Computed properties of Fe2Mn2Pd3 (R3m)

This crystal was built from Fe2Co2Pd3 (R3m; itself made from Co by substitution) by replacing Co by Mn.

How was it computed?
We optimised the atoms and lattice with plane-wave PBEsol, keeping the symmetry. We then ran the hybrid HSE06 on the result. For comparison we relaxed it with the machine-learned potential MACE-MPA-0.

Computing times, on virtual CPUs of a shared AMD EPYC server
Method | k-points | One run
PBEsol | 14×14×14 | 5.2 min on 4 CPUs
r2SCAN | 14×14×14 | 4.8 min on 2 CPUs
HSE06 | 11×11×11 | 3.2 min on 16 CPUs
MACE-MPA-0 | n/a | under 1 s on 1 CPU
PBEsol+DMFT (w2dynamics) | 14×14×14 | not given
One run is the wall time to compute the 7-atom cell from scratch, at fixed geometry with those k-points, plus any analysis of its bands, orbitals and charges, which differs between methods. DMFT's k-points and times are for primitive cells, which can have fewer atoms, and one run covers its bands and all the iterations of its loop.

The formation energy's elemental references include antiferromagnetic fcc Mn. HSE06 tends to make a metal's bands too wide and its moments too large, so a GGA is often nearer to measurement. Bulk Fe2Mn2Pd3 was computed with parallel spins. At its relaxed geometry under PBEsol, the lower of two antiparallel starts ends about 25 meV per magnetic atom lower, so the moment, gap and stability given are not the ground state's.

What does the calculation predict?
Property | PBEsol | HSE06 | MACE-MPA-0
Formation energy (eV/atom) | 0.118 | n/a | 0.055
Spin moment per atom (μB) | 1.94 | 2.18 | n/a
Volume per atom (Å³) | 13.53 | n/a | 14.04
Bulk modulus (GPa) | n/a | n/a | 111

It has no band gap in PBEsol, and the states at the Fermi level are mainly Mn d, Fe d and Pd d. It has none in HSE06 either. r2SCAN in a DFT program disagrees on the formation energy, giving −0.117 eV/atom. Dynamical mean-field theory (PBEsol+DMFT in w2dynamics; U = 6.6 eV and J = 0.82 eV on Fe d; U = 6 eV and J = 0.76 eV on Mn d; U = 5.1 eV and J = 0.7 eV on Pd d) describes the paramagnet at 600 K. Such results depend on U and J. The paramagnet is a bad metal, in which d electrons of Mn scatter too strongly to form quasiparticles, so it has no mass enhancement. It has unscreened d moments of up to 3.6 μB.

What is known of its stability?
At 0 K, MACE-MPA-0 finds no imaginary vibration in a supercell of 28 atoms. In PBEsol it is unstable against its elements.

Where are the atoms?
The crystal is trigonal, R3m (No. 160, hexagonal axes), with a = 2.718 Å, c = 44.408 Å. Its sites are Fe 3a (0, 0, 0.1425), 3a (0, 0, 0.2843); Mn 3a (0, 0, 0.4307), 3a (0, 0, 0.5720); Pd 3a (0, 0, 0.9972), 3a (0, 0, 0.7165), 3a (0, 0, 0.8568).